Cd4Ca4As3PCl4 (P-6m2)

This crystal was derived from CdZnAsCl (P3m1; itself made from CdSe by substitution) by replacing Zn by Ca, then replacing 25% of the As by P in an ordered pattern.

VASP relaxed the cell in PBE, with PBE PAW potentials (P, Cl, Ca_sv, As, Cd), a 450 eV cutoff, Gaussian smearing of 0.02 eV. That geometry also served for revPBE (GPAW). A copy was also relaxed with the machine-learned potential PET-OMat-S+D3(BJ).

Computing times, on virtual CPUs of a shared server
Method | k-points | One run
PBE (VASP) | 5×3×3 | not given
revPBE (GPAW) | 5×3×3 | 9.7 min on 4 CPUs
PET-OMat-S+D3(BJ) | n/a | under 1 s on 1 CPU
One run is the wall time to compute the 16-atom cell from scratch, at fixed geometry with those k-points, plus any analysis of its bands, orbitals and charges, which differs between methods.

The formation energy's elemental references include orthorhombic P.

The crystal is hexagonal (P-6m2). Its primitive cell in POSCAR format:
Cd4Ca4As3PCl4
1.0
0 0 6.0618
9.3932 0 0
-4.6966 8.1347 0
Cl Ca P As Cd
4 4 1 3 4
Direct
0.4379 0.3317 0.1659
0.4379 0.3333 0.6667
0.4379 0.8341 0.1659
0.4379 0.8341 0.6683
0.4379 0 0
0.4379 0 0.5
0.4379 0.5 0
0.4379 0.5 0.5
0.9379 0 0
0.9379 0.9987 0.4994
0.9379 0.5006 0.0013
0.9379 0.5006 0.4994
0.9379 0.3249 0.1625
0.9379 0.3333 0.6667
0.9379 0.8375 0.1625
0.9379 0.8375 0.6751

Property | Method and value
Band gap (eV) | PBE gives 0.03, revPBE gives 0.13
Formation energy (eV/atom) | PBE gives −1.075, PET-OMat-S+D3(BJ) gives −1.128
Volume per atom (Å³) | PBE gives 28.95, PET-OMat-S+D3(BJ) gives 27.80

The PBE gap is so narrow that the bands may be crossed or inverted.

At 0 K, PET-OMat-S+D3(BJ) finds a vibration that is very soft or unstable.